Orthorhombic HfSnSi2O8 from first principles

HfSnSi2O8 was derived from GeSiO4 (Fmmm; itself made from SiO2 by substitution) by replacing Ge by Hf, then replacing 50% of the Hf by Sn in an ordered pattern.

How was it computed?
Structure relaxed by r2SCAN in the program VASP. Also run on that structure: the hybrid HSE06@PBE (GPAW). Relaxed separately: PBEsol (VASP).

Computing times, on virtual CPUs of a shared server
Method | k-points | One run
r2SCAN (VASP) | 5×5×5 | not given
r2SCAN (GPAW) | 5×5×5 | 31 min on 8 CPUs
PBEsol (VASP) | 5×5×5 | not given
TPSS (VASP) | 5×5×5 | not given
HSE06@PBE (GPAW) | 3×3×3 | 6.5 min on 6 CPUs
One run is the wall time to compute the 12-atom cell from scratch, at fixed geometry with those k-points, plus any analysis of its bands, orbitals and charges, which differs between methods.

A machine-learned potential finds that this structure, once disturbed, distorts and gains at least 28 meV per atom.

What does the calculation predict?
Property | Method and value
Band gap (eV) | r2SCAN gives 4.12, HSE06@PBE gives 5.31, PBEsol gives 3.47
Formation energy (eV/atom) | r2SCAN gives −2.708, PBEsol gives −2.553
Volume per atom (Å³) | r2SCAN gives 23.10, PBEsol gives 23.22
Harmonic-mean electron mass (m_e) | r2SCAN gives 0.989, PBEsol gives 1.115

In r2SCAN the gap is nearly direct; the valence edge is mainly O p; the conduction edge is mainly Sn s, O p and O s.

What is known of its stability?
At 0 K, the machine-learned potential SevenNet-0 finds it unstable, with imaginary vibration at the zone centre (down to 99i cm⁻¹).

Where are the atoms?
The crystal is orthorhombic (Fmm2). Its primitive cell in extended XYZ format, in Å:
12
Lattice="0 -5.5428 0 0 2.7714 -7.4847 6.6808 2.7714 0" pbc="T T T"
O 0 -4.149 -3.754
O 3.34 1.386 -7.482
O 3.34 -1.386 -7.482
O 0 -1.394 -3.754
O 1.6 2.771 -6.128
O 1.556 0 -1.319
O 5.081 0 -6.128
O 5.125 -2.771 -1.319
Si 2.484 2.771 -7.484
Si 4.196 0 -7.484
Sn 0 -2.771 -5.07
Hf 0 0 -2.477